ErFe4Si2 (Pnnm)

The starting structure is that of NdRe4Si2 (Pnnm), with Nd replaced by Er, and Re replaced by Fe.

VASP relaxed the atoms and the lattice in PBE, with PBE PAW potentials (Si, Fe_pv, Er_3), a 520 eV cutoff, Gaussian smearing of 0.1 eV and 4×2×7 k-points along the computed cell's own vectors. The spins are collinear and spin–orbit coupling is left out, so no moment has an orbital part. An atom's moment is the part within a sphere round it, so the atoms' moments needn't add up to the cell's. In a test, such moments on V to Ni lay typically 0.2 to 0.4 μB from measured ordered moments.

Computing times, on virtual CPUs of a shared Intel Xeon server
Method | k-points | Work | Runs | Total CPU time
PBE (VASP) | 4×2×7 | 1 cell of 28 atoms, relaxed | 2 | 8.1 h
A total includes any relaxation, mostly from another method's geometry, and further runs for band edges, spin states, other properties or references, whose cells and meshes can differ.

The 4f electrons of Er are frozen in the core, as in Er³⁺, so no computed moment includes theirs. By Hund's rules the free ion has 9 μB, from spin and orbit together, and a crystal's field can lower that. The PBE formation energy is against the pure elements, each relaxed by the same method, and has no fitted corrections. In a test on known compounds, such values lay typically 0.05 eV per atom from measured enthalpies, and over 0.18 in one case of ten. It doesn't show whether the crystal is stable against other compounds.

The crystal is orthorhombic (Pnnm). Its 28-atom cell in JSON:
{"lattice_angstrom": [[6.7737, 0.0, 0.0], [0.0, 14.5373, 0.0], [0.0, 0.0, 3.8065]], "species": ["Si", "Si", "Si", "Si", "Si", "Si", "Si", "Si", "Fe", "Fe", "Fe", "Fe", "Fe", "Fe", "Fe", "Fe", "Fe", "Fe", "Fe", "Fe", "Fe", "Fe", "Fe", "Fe", "Er", "Er", "Er", "Er"], "fractional": [[0.8252, 0.4741, 0.0], [0.1748, 0.5259, 0.0], [0.3252, 0.0259, 0.5], [0.6748, 0.9741, 0.5], [0.3133, 0.271, 0.0], [0.6867, 0.729, 0.0], [0.8133, 0.229, 0.5], [0.1867, 0.771, 0.5], [0.1381, 0.0491, 0.0], [0.8619, 0.9509, 0.0], [0.6381, 0.4509, 0.5], [0.3619, 0.5491, 0.5], [0.7229, 0.3223, 0.0], [0.2771, 0.6777, 0.0], [0.2229, 0.1777, 0.5], [0.7771, 0.8223, 0.5], [0.4356, 0.4229, 0.0], [0.5644, 0.5771, 0.0], [0.9356, 0.0771, 0.5], [0.0644, 0.9229, 0.5], [0.0014, 0.2012, 0.0], [0.9986, 0.7988, 0.0], [0.5014, 0.2988, 0.5], [0.4986, 0.7012, 0.5], [0.5876, 0.1212, 0.0], [0.4124, 0.8788, 0.0], [0.0876, 0.3788, 0.5], [0.9124, 0.6212, 0.5]]}

Spin moments in μB, without the 4f electrons of Er, in the same order of atoms:
PBE: 0.01 0.01 0.01 0.01 −0.04 −0.04 −0.04 −0.04 −0.78 −0.78 −0.78 −0.78 1.73 1.73 1.73 1.73 −0.66 −0.66 −0.66 −0.66 1.46 1.46 1.46 1.46 −0.03 −0.03 −0.03 −0.03

Property | Method and value
Net spin moment of the 28-atom cell, without the 4f electrons of Er | PBE gives 6.74 μB
Formation energy | PBE gives −0.477 eV/atom
Volume | PBE gives 13.39 Å³ per atom

In PBE the state given has antiparallel spins that don't cancel, and no gap or one of under 0.1 eV. Its spins started with sizes of 3 μB on Fe. The crystal was relaxed from a start with parallel spins. No other order was tried, so the true one is left open. The relaxation kept the symmetry of the atoms and their starting spins. Any distortions of under 0.02 Å were then averaged out.